Relaxed structures: Au2PdIn

In Au2PdIn, a fraction x of the In atoms was replaced by Bi. Every composition used one cell of 16 atoms with 4 of these sites, and the atoms and the lattice relaxed.

Au4Pd2InBi (P4/mmm), relaxed in PBEsol (VASP):
{"group": "P4/mmm", "cell": {"a": 5.764, "c": 4.319}, "sites": [["Au", "4k", 0.2562, 0.2562, 0.5], ["Bi", "1a", 0, 0, 0], ["In", "1c", 0.5, 0.5, 0], ["Pd", "2f", 0, 0.5, 0]]}

Au2PdBi (P4/mmm), relaxed in PBEsol (VASP):
{"group": "P4/mmm", "cell": {"a": 4.085, "c": 4.511}, "sites": [["Au", "2e", 0, 0.5, 0.5], ["Bi", "1a", 0, 0, 0], ["Pd", "1c", 0.5, 0.5, 0]]}
